Relaxed structures: LaSnBi2

One point defect at a time was put into LaSnBi2: Sn interstitial; He interstitial. The perfect cell has 32 atoms. Its lattice was held, and the atoms relaxed.

LaSnBi2 (P4/mmm), relaxed in WC (SIESTA):
{"group": "P4/mmm", "cell": {"a": 4.97, "c": 4.769}, "sites": [["Bi", "2e", 0, 0.5, 0.5], ["La", "1a", 0, 0, 0], ["Sn", "1c", 0.5, 0.5, 0]]}

A neutral Sn interstitial in LaSnBi2 (P4/mmm), 32-atom cell, relaxed in r2SCAN (our DFT code):
{"group": "I4/mmm", "cell": {"a": 10.091, "c": 19.036}, "sites": [["Bi", "16n", 0, 0.2368, 0.1279], ["Bi", "16n", 0, 0.2777, 0.3742], ["La", "8f", 0.25, 0.25, 0.25], ["La", "8h", 0.2399, 0.2399, 0], ["Sn", "2a", 0, 0, 0], ["Sn", "4c", 0, 0.5, 0], ["Sn", "4d", 0, 0.5, 0.25], ["Sn", "4e", 0, 0, 0.2508], ["Sn", "4e", 0, 0, 0.4284]]}

A neutral Sn interstitial in LaSnBi2 (P4/mmm), 32-atom cell, relaxed in PBEsol (our DFT code):
{"group": "I4/mmm", "cell": {"a": 9.897, "c": 18.948}, "sites": [["Bi", "16n", 0, 0.2384, 0.1259], ["Bi", "16n", 0, 0.2781, 0.372], ["La", "8f", 0.25, 0.25, 0.25], ["La", "8h", 0.2477, 0.2477, 0], ["Sn", "2a", 0, 0, 0], ["Sn", "4c", 0, 0.5, 0], ["Sn", "4d", 0, 0.5, 0.25], ["Sn", "4e", 0, 0, 0.2534], ["Sn", "4e", 0, 0, 0.4291]]}

A neutral Sn interstitial in LaSnBi2 (P4/mmm), 32-atom cell, relaxed in r2SCAN+SOC (our DFT code):
{"group": "I4/mmm", "cell": {"a": 10.185, "c": 18.798}, "sites": [["Bi", "16n", 0, 0.237, 0.1283], ["Bi", "16n", 0, 0.2774, 0.3746], ["La", "8f", 0.25, 0.25, 0.25], ["La", "8h", 0.2399, 0.2399, 0], ["Sn", "2a", 0, 0, 0], ["Sn", "4c", 0, 0.5, 0], ["Sn", "4d", 0, 0.5, 0.25], ["Sn", "4e", 0, 0, 0.2524], ["Sn", "4e", 0, 0, 0.4275]]}

A neutral Sn interstitial in LaSnBi2 (P4/mmm), 32-atom cell, relaxed in WC (SIESTA):
{"group": "I4/mmm", "cell": {"a": 9.94, "c": 19.078}, "sites": [["Bi", "16n", 0, 0.239, 0.3745], ["Bi", "16n", 0, 0.278, 0.1285], ["La", "8f", 0.25, 0.25, 0.25], ["La", "8h", 0.2494, 0.2494, 0.5], ["Sn", "2b", 0, 0, 0.5], ["Sn", "4c", 0, 0.5, 0], ["Sn", "4d", 0, 0.5, 0.25], ["Sn", "4e", 0, 0, 0.0708], ["Sn", "4e", 0, 0, 0.2465]]}

A neutral He interstitial in LaSnBi2 (P4/mmm), 32-atom cell, relaxed in r2SCAN (our DFT code):
{"group": "I4/mmm", "cell": {"a": 10.091, "c": 19.036}, "sites": [["Bi", "8i", 0, 0.2424, 0], ["Bi", "8j", 0, 0.2683, 0.5], ["Bi", "16n", 0, 0.2509, 0.2497], ["He", "2b", 0, 0, 0.5], ["La", "16m", 0.2499, 0.2499, 0.3752], ["Sn", "4e", 0, 0, 0.1257], ["Sn", "4e", 0, 0, 0.3582], ["Sn", "8g", 0, 0.5, 0.1224]]}

A neutral He interstitial in LaSnBi2 (P4/mmm), 32-atom cell, relaxed in PBEsol (our DFT code):
{"group": "I4/mmm", "cell": {"a": 9.897, "c": 18.948}, "sites": [["Bi", "8i", 0, 0.2441, 0], ["Bi", "8j", 0, 0.2669, 0.5], ["Bi", "16n", 0, 0.251, 0.2493], ["He", "2b", 0, 0, 0.5], ["La", "16m", 0.249, 0.249, 0.3753], ["Sn", "4e", 0, 0, 0.1262], ["Sn", "4e", 0, 0, 0.3621], ["Sn", "8g", 0, 0.5, 0.1243]]}

A neutral He interstitial in LaSnBi2 (P4/mmm), 32-atom cell, relaxed in r2SCAN+SOC (our DFT code):
{"group": "I4/mmm", "cell": {"a": 10.185, "c": 18.798}, "sites": [["Bi", "8i", 0, 0.2404, 0], ["Bi", "8j", 0, 0.2679, 0.5], ["Bi", "16n", 0, 0.2513, 0.2502], ["He", "2b", 0, 0, 0.5], ["La", "16m", 0.2491, 0.2491, 0.1249], ["Sn", "4e", 0, 0, 0.1263], ["Sn", "4e", 0, 0, 0.3581], ["Sn", "8g", 0, 0.5, 0.1223]]}
